Relaxed structures: CdZnTe2

The crystal structure of CdZnTe2 was changed from R3m to I-42d, P3m1 or P-4m2. The composition was held, and the atoms and the lattice relaxed within each structure's symmetry.

CdZnTe2 (R3m), relaxed in TM (VASP):
{"group": "R3m", "cell": {"a": 4.43, "c": 21.887}, "sites": [["Cd", "3a", 0, 0, 0.9992], ["Te", "3a", 0, 0, 0.3825], ["Te", "3a", 0, 0, 0.8712], ["Zn", "3a", 0, 0, 0.5028]]}

CdZnTe2 (R3m), relaxed in vdW-DF-C09 (SIESTA):
{"group": "R3m", "cell": {"a": 4.467, "c": 22.031}, "sites": [["Cd", "3a", 0, 0, 0.0004], ["Te", "3a", 0, 0, 0.128], ["Te", "3a", 0, 0, 0.6184], ["Zn", "3a", 0, 0, 0.4976]]}

CdZnTe2 (I-42d), relaxed in PBEsol+D3(BJ) (VASP):
{"group": "I-42d", "cell": {"a": 6.22, "c": 12.313}, "sites": [["Cd", "4a", 0, 0, 0], ["Te", "8d", 0.2259, 0.75, 0.625], ["Zn", "4b", 0, 0, 0.5]]}

CdZnTe2 (I-42d), relaxed in TM (VASP):
{"group": "I-42d", "cell": {"a": 6.301, "c": 12.444}, "sites": [["Cd", "4a", 0, 0, 0], ["Te", "8d", 0.2245, 0.75, 0.625], ["Zn", "4b", 0, 0, 0.5]]}

CdZnTe2 (I-42d), relaxed in vdW-DF-C09 (SIESTA):
{"group": "I-42d", "cell": {"a": 6.342, "c": 12.566}, "sites": [["Cd", "4a", 0, 0, 0], ["Te", "8d", 0.2283, 0.75, 0.625], ["Zn", "4b", 0, 0, 0.5]]}

CdZnTe2 (P3m1), relaxed in PBEsol+D3(BJ) (VASP):
{"group": "P3m1", "cell": {"a": 4.361, "c": 7.248}, "sites": [["Cd", "1a", 0, 0, 0.0021], ["Te", "1a", 0, 0, 0.3832], ["Te", "1b", "1/3", "2/3", 0.8515], ["Zn", "1b", "1/3", "2/3", 0.4925]]}

CdZnTe2 (P3m1), relaxed in vdW-DF-C09 (SIESTA):
{"group": "P3m1", "cell": {"a": 4.459, "c": 7.376}, "sites": [["Cd", "1a", 0, 0, 0.0008], ["Te", "1a", 0, 0, 0.3823], ["Te", "1b", "1/3", "2/3", 0.8539], ["Zn", "1b", "1/3", "2/3", 0.4923]]}

CdZnTe2 (P-4m2), relaxed in TM (VASP):
{"group": "P-4m2", "cell": {"a": 4.411, "c": 6.353}, "sites": [["Cd", "1a", 0, 0, 0], ["Te", "2g", 0, 0.5, 0.2714], ["Zn", "1c", 0.5, 0.5, 0.5]]}

CdZnTe2 (P-4m2), relaxed in vdW-DF-C09 (SIESTA):
{"group": "P-4m2", "cell": {"a": 4.465, "c": 6.36}, "sites": [["Cd", "1a", 0, 0, 0], ["Te", "2g", 0, 0.5, 0.2685], ["Zn", "1c", 0.5, 0.5, 0.5]]}
